Tetragonal MgHg4S3Te2 from first principles

MgHg4S3Te2 was modelled from MgCd4S3Te2 (I-4m2; itself made from CdS by substitution) by replacing Cd by Hg.

The geometry is from r2SCAN (our DFT code, 500 eV cutoff) under symmetry constraints. Values from PBEsol (our DFT code) follow a separate relaxation.

Computing times, on virtual CPUs of a shared AMD EPYC server
Method | k-points | One run
r2SCAN (our DFT code) | 6×6×6 | 96 s on 1 CPU
PBEsol (our DFT code) | 6×6×6 | 74 s on 1 CPU
rSCAN (VASP) | 6×6×6 | not given
r2SCANh (VASP) | 3×3×3 | not given
HSE06 (VASP) | 3×3×3 | not given
One run is the wall time to compute the 10-atom cell from scratch, at fixed geometry with those k-points, plus any analysis of its bands, orbitals and charges, which differs between methods.

Spin-orbit coupling is left out of the properties listed below, though the crystal holds Hg and Te. The formation energy's elemental references include the S8 molecule. For the thermal conductivity, force constants were fitted to randomly displaced supercells, with k-meshes of their own, for the phonons' Boltzmann equation with three-phonon, four-phonon and isotope scattering. The crystal is perfect, ordered and at its 0 K volume, and conduction and scattering by electrons are left out. With PBEsol, half of about 90 measured crystals came within a fifth and nine in ten within a factor of 1.7, not counting the softest and most anharmonic, for which no value is given. Heat that tunnels between modes is added, by Wigner's formula. Where a gap was too narrow for Born charges, long-range dipole forces are left out, which in tests changed a value by up to about 10%. A random alloy can conduct several times less than an ordered one, and tens of times less if its masses differ widely.

The crystal is tetragonal (I-4m2). Its primitive cell in POSCAR format:
MgHg4S3Te2
1.0
0 -4.4007 0
-4.4007 0 0
2.2003 -2.2003 -15.0859
Mg S Hg Te
1 3 4 2
Direct
0.5 0.5 0
0.8404 0.6596 0.3193
0.25 0.25 0.5
0.6596 0.8404 0.6807
0.7049 0.2951 0.5902
0.1137 0.8863 0.7727
0.8863 0.1137 0.2273
0.2951 0.7049 0.4098
0.0556 0.4444 0.8889
0.4444 0.0556 0.1111

At 0 K, r2SCAN finds no imaginary vibration at the zone centre.

Method | Band gap (eV) | Formation energy (eV/atom) | Volume per atom (Å³) | Mean lattice thermal conductivity at 300 K (W/(m K))
r2SCAN | 0.22 | −0.360 | 29.22 | n/a
PBEsol | 0.00 | −0.285 | 28.53 | 0.59

The r2SCAN gap is so narrow that the bands may be crossed or inverted. The hybrid HSE06 in the program VASP disagrees on the band gap, giving 0.66 eV. The hybrid r2SCANh in the program VASP disagrees on the band gap, giving 0.65 eV. Local-orbital rev-vdW-DF2 in the program CP2K has no result, as it failed a test of convergence.